Relaxed structures: PdPt5

Hydrostatic pressure was applied to PdPt5. The atoms and the lattice relaxed at each pressure.

PdPt5 (C2/m), relaxed in SG4 (VASP):
{"group": "C2/m", "cell": {"a": 12.035, "b": 2.757, "c": 5.522, "beta": 103.17}, "sites": [["Pd", "2a", 0, 0, 0], ["Pt", "2c", 0, 0, 0.5], ["Pt", "4i", 0.1653, 0.5, 0.3331], ["Pt", "4i", 0.1674, 0.5, 0.8332]]}

PdPt5 (C2/m), at 2.5 GPa, relaxed in r2SCAN (VASP):
{"group": "C2/m", "cell": {"a": 12.091, "b": 2.771, "c": 5.556, "beta": 103.13}, "sites": [["Pd", "2a", 0, 0, 0], ["Pt", "2c", 0, 0, 0.5], ["Pt", "4i", 0.165, 0.5, 0.3331], ["Pt", "4i", 0.1675, 0.5, 0.8331]]}

PdPt5 (C2/m), at 2.5 GPa, relaxed in PBEsol (VASP):
{"group": "C2/m", "cell": {"a": 12.011, "b": 2.752, "c": 5.511, "beta": 103.17}, "sites": [["Pd", "2a", 0, 0, 0], ["Pt", "2c", 0, 0, 0.5], ["Pt", "4i", 0.1652, 0.5, 0.333], ["Pt", "4i", 0.1673, 0.5, 0.8332]]}

PdPt5 (C2/m), at 2.5 GPa, relaxed in SG4 (VASP):
{"group": "C2/m", "cell": {"a": 12.0, "b": 2.749, "c": 5.506, "beta": 103.17}, "sites": [["Pd", "2a", 0, 0, 0], ["Pt", "2c", 0, 0, 0.5], ["Pt", "4i", 0.1653, 0.5, 0.333], ["Pt", "4i", 0.1673, 0.5, 0.8332]]}

PdPt5 (C2/m), at 5 GPa, relaxed in r2SCAN (VASP):
{"group": "C2/m", "cell": {"a": 12.055, "b": 2.763, "c": 5.539, "beta": 103.14}, "sites": [["Pd", "2a", 0, 0, 0], ["Pt", "2c", 0, 0, 0.5], ["Pt", "4i", 0.165, 0.5, 0.333], ["Pt", "4i", 0.1674, 0.5, 0.8332]]}

PdPt5 (C2/m), at 5 GPa, relaxed in PBEsol (VASP):
{"group": "C2/m", "cell": {"a": 11.977, "b": 2.744, "c": 5.496, "beta": 103.17}, "sites": [["Pd", "2a", 0, 0, 0], ["Pt", "2c", 0, 0, 0.5], ["Pt", "4i", 0.1652, 0.5, 0.3329], ["Pt", "4i", 0.1672, 0.5, 0.8333]]}

PdPt5 (C2/m), at 5 GPa, relaxed in SG4 (VASP):
{"group": "C2/m", "cell": {"a": 11.966, "b": 2.742, "c": 5.49, "beta": 103.17}, "sites": [["Pd", "2a", 0, 0, 0], ["Pt", "2c", 0, 0, 0.5], ["Pt", "4i", 0.1653, 0.5, 0.333], ["Pt", "4i", 0.1672, 0.5, 0.8333]]}

PdPt5 (C2/m), at 7.5 GPa, relaxed in r2SCAN (VASP):
{"group": "C2/m", "cell": {"a": 12.02, "b": 2.755, "c": 5.523, "beta": 103.15}, "sites": [["Pd", "2a", 0, 0, 0], ["Pt", "2c", 0, 0, 0.5], ["Pt", "4i", 0.165, 0.5, 0.333], ["Pt", "4i", 0.1673, 0.5, 0.8332]]}

PdPt5 (C2/m), at 7.5 GPa, relaxed in PBEsol (VASP):
{"group": "C2/m", "cell": {"a": 11.944, "b": 2.737, "c": 5.481, "beta": 103.17}, "sites": [["Pd", "2a", 0, 0, 0], ["Pt", "2c", 0, 0, 0.5], ["Pt", "4i", 0.1653, 0.5, 0.3328], ["Pt", "4i", 0.1671, 0.5, 0.8333]]}

PdPt5 (C2/m), at 7.5 GPa, relaxed in SG4 (VASP):
{"group": "C2/m", "cell": {"a": 11.934, "b": 2.735, "c": 5.476, "beta": 103.17}, "sites": [["Pd", "2a", 0, 0, 0], ["Pt", "2c", 0, 0, 0.5], ["Pt", "4i", 0.1653, 0.5, 0.3329], ["Pt", "4i", 0.1672, 0.5, 0.8333]]}
